Relaxed structures: TaNbC

A uniaxial stress strained TaNbC along [0001]. Positive strain is tensile. The atoms and the rest of the lattice relaxed, so that the only stress is the imposed one.

TaNbC (P3m1), relaxed in PBE (VASP):
{"group": "P3m1", "cell": {"a": 3.129, "c": 24.892}, "sites": [["C", "1a", 0, 0, 0.1998], ["C", "1a", 0, 0, 0.3997], ["C", "1a", 0, 0, 0.6001], ["C", "1a", 0, 0, 0.8001], ["C", "1a", 0, 0, 0.9997], ["Nb", "1b", "1/3", "2/3", 0.0503], ["Nb", "1b", "1/3", "2/3", 0.2503], ["Nb", "1b", "1/3", "2/3", 0.4503], ["Nb", "1b", "1/3", "2/3", 0.8501], ["Nb", "1c", "2/3", "1/3", 0.75], ["Ta", "1b", "1/3", "2/3", 0.6505], ["Ta", "1c", "2/3", "1/3", 0.1498], ["Ta", "1c", "2/3", "1/3", 0.3498], ["Ta", "1c", "2/3", "1/3", 0.5497], ["Ta", "1c", "2/3", "1/3", 0.9498]]}

TaNbC (P3m1), -3% uniaxial strain along [0001], relaxed in PBE (VASP):
{"group": "P3m1", "cell": {"a": 3.151, "c": 24.146}, "sites": [["C", "1a", 0, 0, 0.1998], ["C", "1a", 0, 0, 0.3998], ["C", "1a", 0, 0, 0.6001], ["C", "1a", 0, 0, 0.8001], ["C", "1a", 0, 0, 0.9997], ["Nb", "1b", "1/3", "2/3", 0.0505], ["Nb", "1b", "1/3", "2/3", 0.2506], ["Nb", "1b", "1/3", "2/3", 0.4505], ["Nb", "1b", "1/3", "2/3", 0.8504], ["Nb", "1c", "2/3", "1/3", 0.7498], ["Ta", "1b", "1/3", "2/3", 0.6509], ["Ta", "1c", "2/3", "1/3", 0.1495], ["Ta", "1c", "2/3", "1/3", 0.3495], ["Ta", "1c", "2/3", "1/3", 0.5494], ["Ta", "1c", "2/3", "1/3", 0.9495]]}

TaNbC (P3m1), -1.5% uniaxial strain along [0001], relaxed in PBE (VASP):
{"group": "P3m1", "cell": {"a": 3.139, "c": 24.52}, "sites": [["C", "1a", 0, 0, 0.1998], ["C", "1a", 0, 0, 0.3998], ["C", "1a", 0, 0, 0.6001], ["C", "1a", 0, 0, 0.8001], ["C", "1a", 0, 0, 0.9997], ["Nb", "1b", "1/3", "2/3", 0.0504], ["Nb", "1b", "1/3", "2/3", 0.2505], ["Nb", "1b", "1/3", "2/3", 0.4504], ["Nb", "1b", "1/3", "2/3", 0.8503], ["Nb", "1c", "2/3", "1/3", 0.7499], ["Ta", "1b", "1/3", "2/3", 0.6507], ["Ta", "1c", "2/3", "1/3", 0.1497], ["Ta", "1c", "2/3", "1/3", 0.3497], ["Ta", "1c", "2/3", "1/3", 0.5495], ["Ta", "1c", "2/3", "1/3", 0.9496]]}

TaNbC (P3m1), +1.5% uniaxial strain along [0001], relaxed in PBE (VASP):
{"group": "P3m1", "cell": {"a": 3.119, "c": 25.267}, "sites": [["C", "1a", 0, 0, 0.1997], ["C", "1a", 0, 0, 0.3997], ["C", "1a", 0, 0, 0.6001], ["C", "1a", 0, 0, 0.8001], ["C", "1a", 0, 0, 0.9997], ["Nb", "1b", "1/3", "2/3", 0.0501], ["Nb", "1b", "1/3", "2/3", 0.2501], ["Nb", "1b", "1/3", "2/3", 0.4501], ["Nb", "1b", "1/3", "2/3", 0.85], ["Nb", "1c", "2/3", "1/3", 0.7502], ["Ta", "1b", "1/3", "2/3", 0.6503], ["Ta", "1c", "2/3", "1/3", 0.15], ["Ta", "1c", "2/3", "1/3", 0.35], ["Ta", "1c", "2/3", "1/3", 0.5499], ["Ta", "1c", "2/3", "1/3", 0.95]]}

TaNbC (P3m1), +3% uniaxial strain along [0001], relaxed in PBE (VASP):
{"group": "P3m1", "cell": {"a": 3.11, "c": 25.64}, "sites": [["C", "1a", 0, 0, 0.1997], ["C", "1a", 0, 0, 0.3997], ["C", "1a", 0, 0, 0.6001], ["C", "1a", 0, 0, 0.8001], ["C", "1a", 0, 0, 0.9997], ["Nb", "1b", "1/3", "2/3", 0.0499], ["Nb", "1b", "1/3", "2/3", 0.2499], ["Nb", "1b", "1/3", "2/3", 0.4499], ["Nb", "1b", "1/3", "2/3", 0.8498], ["Nb", "1c", "2/3", "1/3", 0.7504], ["Ta", "1b", "1/3", "2/3", 0.65], ["Ta", "1c", "2/3", "1/3", 0.1502], ["Ta", "1c", "2/3", "1/3", 0.3502], ["Ta", "1c", "2/3", "1/3", 0.5501], ["Ta", "1c", "2/3", "1/3", 0.9502]]}

TaNbC (P3m1), +3% uniaxial strain along [0001], other dimensions held, relaxed in PBE (VASP):
{"group": "P3m1", "cell": {"a": 3.128, "c": 25.64}, "sites": [["C", "1a", 0, 0, 0.1997], ["C", "1a", 0, 0, 0.3997], ["C", "1a", 0, 0, 0.6001], ["C", "1a", 0, 0, 0.8001], ["C", "1a", 0, 0, 0.9997], ["Nb", "1b", "1/3", "2/3", 0.0498], ["Nb", "1b", "1/3", "2/3", 0.2498], ["Nb", "1b", "1/3", "2/3", 0.4498], ["Nb", "1b", "1/3", "2/3", 0.8497], ["Nb", "1c", "2/3", "1/3", 0.7505], ["Ta", "1b", "1/3", "2/3", 0.6499], ["Ta", "1c", "2/3", "1/3", 0.1504], ["Ta", "1c", "2/3", "1/3", 0.3504], ["Ta", "1c", "2/3", "1/3", 0.5503], ["Ta", "1c", "2/3", "1/3", 0.9504]]}
